Relaxed structures from a DFT study of In2O3 (Ia-3) with Mo on 6.25% of the In sites (1.9×10²¹ cm⁻³); periodic array of neutral dopants, site beside 6 O, at the undoped r2SCAN lattice

They can include metastable forms, forms that only their symmetry keeps from distorting, and reference structures, such as a clean host or a free molecule. Many lattices were held, and may come from another functional.

A doped cell at another concentration (31 In, 1 Mo and 48 O atoms), relaxed in r2SCAN on the undoped crystal's lattice:
80
Lattice="10.1568 0 0 0 10.1568 0 0 0 10.1568" pbc="T T T"
Mo 0 0 0
In 5.078 0 0
In 7.609 2.204 0.01
In 2.536 2.876 0.018
In 0 5.078 0
In 5.078 5.078 0
O 8.812 8.891 0.864
O 3.669 1.344 0.96
O 6.509 3.748 0.976
O 1.422 6.45 0.974
O 9.293 1.345 1.266
O 0.96 3.669 1.344
O 6.048 6.526 1.331
O 4.064 8.742 1.346
O 1.266 9.293 1.345
O 6.45 0.974 1.422
O 3.734 4.111 1.428
O 8.811 6.093 1.414
In 5.082 2.551 2.204
In 0.01 7.609 2.204
In 2.876 0.018 2.536
In 7.276 5.096 2.54
In 7.953 10.147 2.548
In 2.204 5.082 2.551
In 0.018 2.536 2.876
In 5.061 7.616 2.881
O 8.826 4.109 3.631
O 6.409 9.181 3.648
O 1.344 0.96 3.669
O 4.111 1.428 3.734
O 6.053 3.66 3.737
O 3.737 6.053 3.66
O 0.976 6.509 3.748
O 9.182 8.735 3.707
O 8.742 1.346 4.064
O 1.428 3.734 4.111
O 6.497 6.42 4.104
O 3.631 8.826 4.109
In 0 0 5.078
In 5.078 0 5.078
In 2.551 2.204 5.082
In 7.616 2.881 5.061
In 0 5.078 5.078
In 5.078 5.078 5.078
In 2.54 7.276 5.096
In 7.606 7.953 5.075
O 6.526 1.331 6.048
O 8.729 6.422 6.046
O 3.66 3.737 6.053
O 1.414 8.811 6.093
O 0.974 1.422 6.45
O 9.181 3.648 6.409
O 4.104 6.497 6.42
O 6.046 8.729 6.422
O 3.748 0.976 6.509
O 6.42 4.104 6.497
O 1.331 6.048 6.526
O 8.812 9.197 6.488
In 5.096 2.54 7.276
In 10.138 7.621 7.281
In 2.204 0.01 7.609
In 2.881 5.061 7.616
In 7.953 5.075 7.606
In 7.281 10.138 7.621
In 10.147 2.548 7.953
In 5.075 7.606 7.953
O 1.346 4.064 8.742
O 6.422 6.046 8.729
O 3.707 9.182 8.735
O 8.891 0.864 8.812
O 6.093 1.414 8.811
O 4.109 3.631 8.826
O 9.197 6.488 8.812
O 0.864 8.812 8.891
O 8.735 3.707 9.182
O 3.648 6.409 9.181
O 6.488 8.812 9.197
O 1.345 1.266 9.293
In 7.621 7.281 10.138
In 2.548 7.953 10.147

A doped cell at another concentration (31 In, 1 Mo and 48 O atoms, net moment 2 μB), relaxed in r2SCAN on the undoped crystal's lattice:
80
Lattice="10.1568 0 0 0 10.1568 0 0 0 10.1568" pbc="T T T"
In 0.002 0.015 0.007
In 2.537 2.874 0.005
In 5.077 5.069 0.008
In 7.627 7.282 0.008
In 2.546 7.961 0.004
In 5.074 10.15 0.004
O 3.652 1.338 0.97
O 6.518 3.739 0.969
O 1.432 6.421 0.967
O 8.735 8.827 0.971
O 9.173 1.453 1.323
O 0.957 3.659 1.33
O 6.055 6.495 1.322
O 4.109 8.728 1.339
O 6.414 0.969 1.421
O 3.74 4.102 1.429
O 8.825 6.048 1.413
O 1.338 9.189 1.427
In 5.08 2.536 2.204
In 0.005 7.623 2.2
In 2.881 0 2.539
In 7.951 0 2.539
In 2.199 5.078 2.539
In 7.289 5.078 2.539
In 0.005 2.534 2.878
In 5.08 7.621 2.875
O 3.74 6.055 3.649
O 1.338 0.967 3.652
O 4.109 1.429 3.739
O 8.825 4.109 3.666
O 0.957 6.498 3.749
O 6.414 9.187 3.657
O 6.055 3.662 3.756
O 9.173 8.704 3.756
O 8.735 1.33 4.107
O 1.432 3.736 4.111
O 6.518 6.418 4.109
O 3.652 8.819 4.108
In 5.074 0.007 5.074
In 2.546 2.196 5.074
In 7.627 2.875 5.071
In 0.012 5.065 5.082
In 5.077 5.087 5.07
In 2.537 7.283 5.074
In 7.6 7.956 5.091
In 0.002 10.142 5.072
O 6.498 1.366 6.058
O 3.689 3.738 6.05
O 1.417 8.812 6.059
O 8.632 6.307 6.179
O 0.957 1.429 6.402
O 4.106 6.499 6.417
O 6.044 8.745 6.418
O 3.73 0.971 6.504
O 9.148 3.708 6.456
O 1.323 6.052 6.506
O 8.812 9.141 6.51
O 6.483 4.158 6.562
In 5.068 2.528 7.286
In 0.009 7.615 7.302
In 2.191 0 7.618
In 7.279 0 7.618
In 2.882 5.078 7.618
Mo 7.93 5.078 7.618
In 0.009 2.542 7.933
In 5.068 7.629 7.949
O 8.812 1.015 8.725
O 1.323 4.105 8.729
O 6.483 5.999 8.673
O 3.73 9.186 8.731
O 6.044 1.412 8.817
O 4.106 3.658 8.818
O 9.148 6.449 8.779
O 0.957 8.727 8.833
O 8.632 3.849 9.056
O 1.417 1.345 9.176
O 3.689 6.419 9.185
O 6.498 8.791 9.177
In 7.6 2.201 10.144
In 0.012 5.092 10.153

A doped cell at another concentration (31 In, 1 Mo and 48 O atoms, net moment 2.8 μB), relaxed in r2SCAN on the undoped crystal's lattice:
80
Lattice="10.1568 0 0 0 10.1568 0 0 0 10.1568" pbc="T T T"
Mo 0.001 0 0
In 5.078 0 0
In 7.619 2.194 0.007
In 2.53 2.872 0.001
In 0 5.078 0
In 5.079 5.078 0
O 8.775 8.845 0.943
O 3.656 1.34 0.962
O 6.504 3.739 0.972
O 1.424 6.427 0.97
O 9.221 1.376 1.312
O 0.963 3.657 1.34
O 6.048 6.511 1.339
O 4.09 8.735 1.343
O 6.425 0.971 1.424
O 3.732 4.107 1.421
O 8.813 6.062 1.421
O 1.305 9.224 1.381
In 5.077 2.542 2.196
In 0.004 7.618 2.196
In 2.872 0.003 2.53
In 2.197 5.078 2.541
In 7.274 5.084 2.539
In 7.961 10.149 2.54
In 0.003 2.53 2.872
In 5.071 7.618 2.882
O 8.818 4.107 3.645
O 1.341 0.963 3.656
O 4.107 1.422 3.732
O 6.048 3.656 3.736
O 3.736 6.048 3.656
O 0.972 6.503 3.739
O 9.186 8.731 3.735
O 6.416 9.184 3.653
O 8.736 1.343 4.092
O 1.422 3.733 4.106
O 6.501 6.42 4.109
O 3.645 8.819 4.107
In 0 0 5.079
In 5.079 0 5.078
In 2.542 2.198 5.076
In 7.618 2.882 5.072
In 0 5.079 5.078
In 5.079 5.078 5.078
In 2.539 7.275 5.085
In 7.615 7.959 5.081
O 6.512 1.338 6.049
O 3.656 3.737 6.048
O 8.735 6.424 6.051
O 1.422 8.814 6.065
O 0.972 1.426 6.422
O 9.185 3.654 6.417
O 4.11 6.501 6.42
O 6.05 8.735 6.424
O 3.741 0.972 6.503
O 6.421 4.109 6.5
O 1.338 6.049 6.511
O 8.816 9.194 6.501
In 5.086 2.539 7.274
In 10.154 7.627 7.285
In 2.197 0.008 7.617
In 2.883 5.072 7.617
In 7.96 5.079 7.615
In 7.285 10.154 7.627
In 10.152 2.539 7.961
In 5.08 7.615 7.96
O 1.343 4.094 8.735
O 6.424 6.05 8.735
O 3.732 9.185 8.732
O 8.852 0.935 8.775
O 6.066 1.422 8.814
O 4.108 3.645 8.818
O 9.195 6.5 8.817
O 0.936 8.782 8.845
O 1.382 1.312 9.215
O 8.732 3.731 9.187
O 3.654 6.417 9.185
O 6.501 8.817 9.195
In 2.538 7.962 10.149
In 7.627 7.285 10.155

A doped cell (In15MoO24, net moment 2 μB), relaxed in r2SCAN on the undoped crystal's lattice:
{"group": "C2", "cell": {"a": 14.364, "b": 10.157, "c": 10.157, "beta": 135.0}, "sites": [["In", "2a", 0, 0.4672, 0], ["In", "2b", 0, 0.0331, 0.5], ["In", "2b", 0, 0.5327, 0.5], ["In", "4c", 0.0302, 0.7489, 0.2796], ["In", "4c", 0.0323, 0.2505, 0.7817], ["In", "4c", 0.2483, 0.0019, 0.5306], ["In", "4c", 0.2493, 0.7493, 0.2475], ["In", "4c", 0.2497, 0.4983, 0.9665], ["In", "4c", 0.2499, 0.7499, 0.7474], ["Mo", "2a", 0, 0.9695, 0], ["O", "4c", 0.1036, 0.1121, 0.013], ["O", "4c", 0.1085, 0.882, 0.508], ["O", "4c", 0.1097, 0.6203, 0.2057], ["O", "4c", 0.1108, 0.3817, 0.7063], ["O", "4c", 0.1145, 0.8492, 0.9794], ["O", "4c", 0.1191, 0.1561, 0.4803], ["O", "4c", 0.1197, 0.3473, 0.2622], ["O", "4c", 0.1217, 0.6549, 0.7619], ["O", "4c", 0.1419, 0.9007, 0.2629], ["O", "4c", 0.1534, 0.6089, 0.5212], ["O", "4c", 0.1538, 0.1095, 0.7884], ["O", "4c", 0.1544, 0.3865, 0.0233]]}

A doped cell (In15MoO24, net moment 2.8 μB), relaxed in r2SCAN on the undoped crystal's lattice:
{"group": "R-3", "cell": {"a": 14.364, "c": 8.796}, "sites": [["In", "9e", 0, 0.5, 0], ["In", "18f", 0.0121, 0.773, 0.0217], ["In", "18f", 0.0715, 0.1768, 0.6455], ["Mo", "3a", 0, 0, 0], ["O", "18f", 0.0004, 0.2717, 0.737], ["O", "18f", 0.009, 0.4817, 0.7539], ["O", "18f", 0.0634, 0.1642, 0.3915], ["O", "18f", 0.0717, 0.9216, 0.8852]]}
